Relaxed structures: Ag3Au

Films of Ag3Au with (111) faces were cut to different thicknesses. Each has the bulk's composition, and bare surfaces. The in-plane lattice was held at the bulk's, and all atoms relaxed.

The (111) surface of Ag3Au (Pm-3m), 4.8 Å film, relaxed in PBE (Quantum ESPRESSO):
8
Lattice="5.8608 0 0 -2.9304 5.0756 0 0 0 15.392" pbc="T T F"
Ag 0 1.691 6.463
Au 2.93 1.692 6.456
Ag -1.466 4.23 6.463
Ag 1.466 4.23 6.463
Ag 1.465 0.846 8.929
Ag 4.396 0.846 8.929
Au 0 3.384 8.936
Ag 2.93 3.384 8.929

The (111) surface of Ag3Au (Pm-3m), 7.2 Å film, relaxed in PBE (Quantum ESPRESSO):
12
Lattice="5.8608 0 0 -2.9304 5.0756 0 0 0 17.784" pbc="T T F"
Ag 0 1.689 6.496
Au 2.93 1.692 6.521
Ag -1.467 4.231 6.496
Ag 1.467 4.231 6.496
Ag 1.465 0.846 8.892
Ag 4.396 0.846 8.892
Au 0 3.384 8.892
Ag 2.93 3.384 8.892
Au 0 0 11.263
Ag 2.93 0.002 11.288
Ag 1.467 2.537 11.288
Ag 4.393 2.537 11.288

The (111) surface of Ag3Au (Pm-3m), 9.6 Å film, relaxed in PBE (Quantum ESPRESSO):
16
Lattice="5.8608 0 0 -2.9304 5.0756 0 0 0 20.176" pbc="T T F"
Ag 0 1.686 6.511
Au 2.93 1.692 6.547
Ag -1.47 4.233 6.511
Ag 1.47 4.233 6.511
Ag 1.462 0.844 8.907
Ag 4.399 0.844 8.907
Au 0 3.384 8.905
Ag 2.93 3.387 8.907
Au 0 0 11.271
Ag -1.462 2.54 11.269
Ag 1.462 2.54 11.269
Ag 0 5.072 11.269
Au 2.93 1.692 13.629
Ag 0 1.698 13.665
Ag -1.46 4.227 13.665
Ag 1.46 4.227 13.665
